Relaxed structures: La2Rh2Au

In La2Rh2Au, a fraction x of the Au atoms was replaced by Ag. Every composition used one cell of 10 atoms with 2 of these sites, and the atoms and the lattice relaxed.

La2Rh2Au (P2/m), relaxed in PBEsol:
{"group": "P2/m", "cell": {"a": 3.93, "b": 3.87, "c": 7.541, "beta": 105.09}, "sites": [["Au", "1e", 0.5, 0.5, 0], ["La", "2m", 0.1315, 0, 0.2629], ["Rh", "2n", 0.3126, 0.5, 0.6247]]}

La2Rh2Au (P2/m), relaxed in r2SCAN:
{"group": "P2/m", "cell": {"a": 3.971, "b": 3.928, "c": 7.636, "beta": 104.97}, "sites": [["Au", "1e", 0.5, 0.5, 0], ["La", "2m", 0.1334, 0, 0.2656], ["Rh", "2n", 0.3131, 0.5, 0.6264]]}

La4Rh4AgAu (C2/m), relaxed in r2SCAN:
{"group": "C2/m", "cell": {"a": 8.021, "b": 7.785, "c": 7.758, "beta": 104.73}, "sites": [["Ag", "2a", 0, 0, 0], ["Au", "2b", 0, 0.5, 0], ["La", "8j", 0.1799, 0.25, 0.7215], ["Rh", "4i", 0.0907, 0.5, 0.3638], ["Rh", "4i", 0.0919, 0, 0.3644]]}

La4Rh4AgAu (C2/m), relaxed in HISS:
{"group": "C2/m", "cell": {"a": 8.022, "b": 7.715, "c": 7.86, "beta": 104.52}, "sites": [["Ag", "2a", 0, 0, 0], ["Au", "2b", 0, 0.5, 0], ["La", "8j", 0.179, 0.2501, 0.7188], ["Rh", "4i", 0.0903, 0.5, 0.3617], ["Rh", "4i", 0.0919, 0, 0.3632]]}

La4Rh4AgAu (C2/m), relaxed in HSE06:
{"group": "C2/m", "cell": {"a": 8.026, "b": 7.732, "c": 7.822, "beta": 104.63}, "sites": [["Ag", "2a", 0, 0, 0], ["Au", "2b", 0, 0.5, 0], ["La", "8j", 0.1792, 0.25, 0.7188], ["Rh", "4i", 0.0903, 0.5, 0.3628], ["Rh", "4i", 0.092, 0, 0.3644]]}

La2Rh2Ag (P2/m), relaxed in PBEsol:
{"group": "P2/m", "cell": {"a": 3.993, "b": 3.852, "c": 7.66, "beta": 104.9}, "sites": [["Ag", "1e", 0.5, 0.5, 0], ["La", "2m", 0.1411, 0, 0.2811], ["Rh", "2n", 0.3165, 0.5, 0.6338]]}

La2Rh2Ag (P2/m), relaxed in HISS:
{"group": "P2/m", "cell": {"a": 4.036, "b": 3.859, "c": 7.925, "beta": 104.64}, "sites": [["Ag", "1e", 0.5, 0.5, 0], ["La", "2m", 0.1441, 0, 0.2868], ["Rh", "2n", 0.3186, 0.5, 0.6379]]}
